Hf3PtAl3Ge2 (P-62m)

The starting structure is a calculated one from the Alexandria database (agm002248633).

Method
We optimised the atoms and lattice with plane-wave r2SCAN in our DFT code, keeping the symmetry. We then ran the hybrid HSE06 (our DFT code) on the result. For comparison we relaxed it with PBEsol (our DFT code) and the machine-learned potential SevenNet-0.

Computing times, on virtual CPUs of a shared Intel Xeon server
Method | k-points | One run
r2SCAN (our DFT code) | 6×6×9 | 1.8 min on 2 CPUs
r2SCAN (VASP) | 6×6×9 | not given
PBEsol (our DFT code) | 6×6×9 | 97 s on 1 CPU
r2SCAN+SOC (our DFT code) | 6×6×9 | 4.2 min on 2 CPUs
HSE06 (our DFT code) | 6×6×9 | 3.1 min on 8 CPUs
HSE12s (our DFT code) | 6×6×9 | 2.8 min on 8 CPUs
SevenNet-0 | n/a | under 1 s on 1 CPU
One run is the wall time to compute the 9-atom cell from scratch, at fixed geometry with those k-points, plus any analysis of its bands, orbitals and charges, which differs between methods.

HSE06 tends to make a metal's bands too wide and its moments too large, so a GGA is often nearer to measurement. The density of states is a broadened average over interpolated bands, and can be 20% or more from the value at the Fermi level itself.

Structure
The crystal is hexagonal (P-62m). Its primitive cell in extended XYZ format, in Å:
9
Lattice="6.7954 0 0 -3.3977 5.885 0 0 0 3.8657" pbc="T T T"
Al 5.13 0 1.933
Al 0.833 1.443 1.933
Al -2.565 4.442 1.933
Ge 0 3.923 1.933
Ge 3.398 1.962 1.933
Hf 2.744 0 0
Hf 2.026 3.508 0
Hf -1.372 2.377 0
Pt 0 0 0

Stability
At 0 K, PBEsol finds no imaginary vibration at the zone centre.

Properties
Property | r2SCAN | HSE06 | PBEsol | SevenNet-0
Formation energy (eV/atom) | −0.698 | n/a | −0.684 | −0.742
Volume per atom (Å³) | 17.18 | n/a | 16.95 | 17.37
Bulk modulus (GPa) | n/a | n/a | 140 | 113
Density of states at E_F (states/eV per atom) | 0.61 | 0.48 | 0.72 | n/a
Shear modulus (GPa) | n/a | n/a | 40 | 24
Debye temperature from elasticity (K) | n/a | n/a | 257 | 198
Highest phonon at Γ (cm⁻¹) | n/a | n/a | 352 | 329

It has no band gap in r2SCAN, and the states at the Fermi level are mainly Hf d. It has none in HSE06 or HSE12s either.